Relaxed structures: InS

Films of InS with (010) faces were cut to different thicknesses. Each has the bulk's composition, and bare surfaces. The in-plane lattice was held at the bulk's, and all atoms relaxed.

The (010) surface of InS (Pnnm), 5.3 Å film, relaxed in PBEsol (Quantum ESPRESSO):
4
Lattice="3.9548 0 0 0 4.3639 0 0 0 15.7728" pbc="T T F"
S 0 0.104 6.459
In 1.977 2.554 6.687
In 0 0.372 9.085
S 1.977 2.286 9.314

The (010) surface of InS (Pnnm), 10.7 Å film, relaxed in PBEsol (Quantum ESPRESSO):
8
Lattice="3.9548 0 0 0 4.3639 0 0 0 21.111" pbc="T T F"
S 0 0.056 6.625
In 1.977 2.529 6.558
S 1.977 2.186 9.069
In 0 0.496 9.216
In 0 3.868 11.895
S 1.977 2.178 12.042
S 0 4.308 14.486
In 1.977 1.835 14.553

The (010) surface of InS (Pnnm), 16.0 Å film, relaxed in PBEsol (Quantum ESPRESSO):
12
Lattice="3.9548 0 0 0 4.3639 0 0 0 26.4491" pbc="T T F"
S 0 0.067 6.618
In 1.977 2.544 6.572
S 1.977 2.186 9.077
In 0 0.518 9.201
In 0 3.856 11.821
S 1.977 2.216 12.158
S 0 0.034 14.292
In 1.977 1.674 14.628
In 1.977 2.7 17.249
S 0 0.004 17.372
S 1.977 2.249 19.831
In 0 0.362 19.877

The (010) surface of InS (Pnnm), 21.4 Å film, relaxed in PBEsol (Quantum ESPRESSO):
16
Lattice="3.9548 0 0 0 4.3639 0 0 0 31.7873" pbc="T T F"
S 0 0.068 6.615
In 1.977 2.545 6.566
S 1.977 2.189 9.071
In 0 0.522 9.196
In 0 3.853 11.814
S 1.977 2.217 12.142
S 0 0.039 14.279
In 1.977 1.666 14.605
In 1.977 2.698 17.183
S 0 4.325 17.509
S 1.977 2.147 19.645
In 0 0.51 19.974
In 0 3.842 22.591
S 1.977 2.175 22.716
In 1.977 1.819 25.221
S 0 4.295 25.173
